Orthorhombic HgZn5Te6 from first principles

The starting structure is that of ZnTe (F-43m), with 1/6 of the Zn replaced by Hg in one ordered arrangement.

Method
r2SCAN: meta-GGA DFT (our DFT code), gave the structure
HSE06: hybrid DFT (our DFT code), at the r2SCAN geometry

Computing times, on virtual CPUs of a shared AMD EPYC server
Method | k-points | One run
r2SCAN (our DFT code) | 5×5×5 | 3.1 min on 1 CPU
HSE06 (our DFT code) | 3×3×3 | 97 s on 2 CPUs
r2SCANh (VASP) | 3×3×3 | not given
One run is the wall time to compute the 12-atom cell from scratch, at fixed geometry with those k-points, plus any analysis of its bands, orbitals and charges, which differs between methods.

Spin-orbit coupling is left out of the properties listed below, though the crystal holds Hg and Te. For the thermal conductivity, force constants were fitted to randomly displaced supercells, with k-meshes of their own, for the phonons' Boltzmann equation with three-phonon, four-phonon and isotope scattering. The crystal is perfect, ordered and at its 0 K volume, and conduction and scattering by electrons are left out. With r2SCAN or PBEsol, half of about 90 measured crystals came within a fifth and nine in ten within a factor of 2, not counting the softest and most anharmonic, for which no value is given. Heat that tunnels between modes is added, by Wigner's formula. A random alloy can conduct several times less than an ordered one, and tens of times less if its masses differ widely. A learned potential lacks long-range dipole forces, and is typically 10 to 25% from DFT.

Structure
The crystal is orthorhombic (C222). Its primitive cell in POSCAR format:
HgZn5Te6
1.0
3.0938 -9.2806 0
3.0938 9.2806 0
0 0 6.1879
Zn Te Hg
5 6 1
Direct
0.6676 0.3324 0.5
0.1696 0.8304 0
0.3324 0.6676 0.5
0.5 0.5 0
0.8304 0.1696 0
0 0.5 0.7458
0.5 0 0.2542
0.6512 0.827 0.7626
0.827 0.6512 0.2374
0.173 0.3488 0.2374
0.3488 0.173 0.7626
0 0 0.5

Stability
At 0 K, r2SCAN finds no imaginary vibration at the zone centre.

Properties
Method | Band gap (eV) | Formation energy (eV/atom) | Volume per atom (Å³) | Mean lattice thermal conductivity at 300 K (W/(m K))
r2SCAN | 1.30 | −0.498 | 29.61 | 3.72
HSE06 | 1.74 | n/a | n/a | n/a

In r2SCAN the gap is direct; the valence edge is mainly Te p; the conduction edge is mainly Zn s and Te s. optPBE-vdW typically makes a semiconductor's gap 1.0 eV too narrow. OptPBE-vdW in the program VASP disagrees on the band gap, giving 0.56 eV. LDA in the program VASP disagrees on the band gap, giving 0.63 eV.